Relaxed structures: Sn3Ge5

In Sn3Ge5, one Ge atom in 20 (next to 4 Ge) was replaced by Al or Si. All runs used one cell of 32 atoms, in which the atoms and the lattice relaxed.

Sn3Ge5 (R3), relaxed in PBE (GPAW):
{"group": "R3", "cell": {"a": 10.384, "c": 6.522}, "sites": [["Ge", "3a", 0, 0, 0.3453], ["Ge", "3a", 0, 0, 0.7288], ["Ge", "9b", 0.087, 0.4117, 0.4151], ["Sn", "9b", 0.1193, 0.721, 0.8935]]}

Sn3Ge5 (R3), relaxed in rev-vdW-DF2 (CP2K):
{"group": "R3", "cell": {"a": 10.486, "c": 6.584}, "sites": [["Ge", "3a", 0, 0, 0.3474], ["Ge", "3a", 0, 0, 0.7314], ["Ge", "9b", 0.0881, 0.4105, 0.4154], ["Sn", "9b", 0.1194, 0.7208, 0.8917]]}

Al substituting for Ge (next to 4 Ge) in Sn3Ge5 (R3), 1 in 20, relaxed in PBE (GPAW):
{"group": "R3", "cell": {"a": 10.448, "c": 25.977}, "sites": [["Al", "3a", 0, 0, 0.1784], ["Ge", "3a", 0, 0, 0.0819], ["Ge", "3a", 0, 0, 0.3373], ["Ge", "3a", 0, 0, 0.4333], ["Ge", "3a", 0, 0, 0.5844], ["Ge", "3a", 0, 0, 0.6808], ["Ge", "3a", 0, 0, 0.8352], ["Ge", "3a", 0, 0, 0.931], ["Ge", "9b", 0.0067, 0.2543, 0.4396], ["Ge", "9b", 0.0131, 0.2558, 0.9386], ["Ge", "9b", 0.0854, 0.4151, 0.8548], ["Ge", "9b", 0.0882, 0.4081, 0.3524], ["Sn", "9b", 0.1102, 0.7056, 0.9756], ["Sn", "9b", 0.1133, 0.7095, 0.4735], ["Sn", "9b", 0.1197, 0.7208, 0.2225], ["Sn", "9b", 0.1261, 0.7296, 0.7222]]}

Al substituting for Ge (next to 4 Ge) in Sn3Ge5 (R3), 1 in 20, relaxed in r2SCAN (VASP):
{"group": "R3", "cell": {"a": 10.396, "c": 25.707}, "sites": [["Al", "3a", 0, 0, 0.823], ["Ge", "3a", 0, 0, 0.0712], ["Ge", "3a", 0, 0, 0.1664], ["Ge", "3a", 0, 0, 0.3218], ["Ge", "3a", 0, 0, 0.4169], ["Ge", "3a", 0, 0, 0.5717], ["Ge", "3a", 0, 0, 0.6667], ["Ge", "3a", 0, 0, 0.9187], ["Ge", "9b", 0.0873, 0.4128, 0.4786], ["Ge", "9b", 0.0877, 0.4105, 0.9784], ["Ge", "9b", 0.0896, 0.4097, 0.7287], ["Ge", "9b", 0.0925, 0.4086, 0.2269], ["Sn", "9b", 0.04, 0.7775, 0.1915], ["Sn", "9b", 0.0448, 0.7812, 0.692], ["Sn", "9b", 0.0472, 0.7835, 0.9427], ["Sn", "9b", 0.0498, 0.7843, 0.4423]]}

Al substituting for Ge (next to 4 Ge) in Sn3Ge5 (R3), 1 in 20, relaxed in rev-vdW-DF2 (CP2K):
{"group": "R3", "cell": {"a": 10.527, "c": 26.226}, "sites": [["Al", "3a", 0, 0, 0.18], ["Ge", "3a", 0, 0, 0.0839], ["Ge", "3a", 0, 0, 0.3375], ["Ge", "3a", 0, 0, 0.4339], ["Ge", "3a", 0, 0, 0.5866], ["Ge", "3a", 0, 0, 0.6833], ["Ge", "3a", 0, 0, 0.8339], ["Ge", "3a", 0, 0, 0.9297], ["Ge", "9b", 0.0037, 0.2513, 0.9377], ["Ge", "9b", 0.0854, 0.4113, 0.1053], ["Ge", "9b", 0.0859, 0.4186, 0.8558], ["Ge", "9b", 0.0875, 0.4083, 0.3529], ["Sn", "9b", 0.1138, 0.712, 0.9746], ["Sn", "9b", 0.1163, 0.7148, 0.2229], ["Sn", "9b", 0.119, 0.7196, 0.472], ["Sn", "9b", 0.1229, 0.7254, 0.7227]]}

Si substituting for Ge (next to 4 Ge) in Sn3Ge5 (R3), 1 in 20, relaxed in PBE (GPAW):
{"group": "R3", "cell": {"a": 10.347, "c": 26.126}, "sites": [["Ge", "3a", 0, 0, 0.0879], ["Ge", "3a", 0, 0, 0.3386], ["Ge", "3a", 0, 0, 0.4346], ["Ge", "3a", 0, 0, 0.5899], ["Ge", "3a", 0, 0, 0.6862], ["Ge", "3a", 0, 0, 0.8325], ["Ge", "3a", 0, 0, 0.9278], ["Ge", "9b", 0.0284, 0.2543, 0.1914], ["Ge", "9b", 0.0854, 0.4088, 0.6009], ["Ge", "9b", 0.0909, 0.3997, 0.351], ["Ge", "9b", 0.0919, 0.4033, 0.1037], ["Si", "3a", 0, 0, 0.1802], ["Sn", "9b", 0.0964, 0.6838, 0.2261], ["Sn", "9b", 0.1185, 0.7236, 0.9763], ["Sn", "9b", 0.1287, 0.7313, 0.4682], ["Sn", "9b", 0.1295, 0.7346, 0.7231]]}

Si substituting for Ge (next to 4 Ge) in Sn3Ge5 (R3), 1 in 20, relaxed in r2SCAN (VASP):
{"group": "R3", "cell": {"a": 10.331, "c": 25.904}, "sites": [["Ge", "3a", 0, 0, 0.0847], ["Ge", "3a", 0, 0, 0.335], ["Ge", "3a", 0, 0, 0.4293], ["Ge", "3a", 0, 0, 0.5844], ["Ge", "3a", 0, 0, 0.6788], ["Ge", "3a", 0, 0, 0.8341], ["Ge", "3a", 0, 0, 0.9282], ["Ge", "9b", 0.0071, 0.255, 0.4382], ["Ge", "9b", 0.0071, 0.2548, 0.6871], ["Ge", "9b", 0.0122, 0.2578, 0.937], ["Ge", "9b", 0.0151, 0.2508, 0.1881], ["Si", "3a", 0, 0, 0.1765], ["Sn", "9b", 0.1117, 0.7082, 0.225], ["Sn", "9b", 0.1141, 0.712, 0.9755], ["Sn", "9b", 0.1168, 0.7157, 0.7248], ["Sn", "9b", 0.1171, 0.7147, 0.474]]}

Si substituting for Ge (next to 4 Ge) in Sn3Ge5 (R3), 1 in 20, relaxed in rev-vdW-DF2 (CP2K):
{"group": "R3", "cell": {"a": 10.457, "c": 26.351}, "sites": [["Ge", "3a", 0, 0, 0.0871], ["Ge", "3a", 0, 0, 0.3396], ["Ge", "3a", 0, 0, 0.436], ["Ge", "3a", 0, 0, 0.5883], ["Ge", "3a", 0, 0, 0.6846], ["Ge", "3a", 0, 0, 0.8349], ["Ge", "3a", 0, 0, 0.9306], ["Ge", "9b", 0.0148, 0.2472, 0.1901], ["Ge", "9b", 0.0854, 0.4094, 0.6018], ["Ge", "9b", 0.0897, 0.4043, 0.1042], ["Ge", "9b", 0.0916, 0.402, 0.3515], ["Si", "3a", 0, 0, 0.1793], ["Sn", "9b", 0.1036, 0.6969, 0.2245], ["Sn", "9b", 0.118, 0.721, 0.9754], ["Sn", "9b", 0.1261, 0.7269, 0.4696], ["Sn", "9b", 0.1269, 0.7316, 0.7228]]}
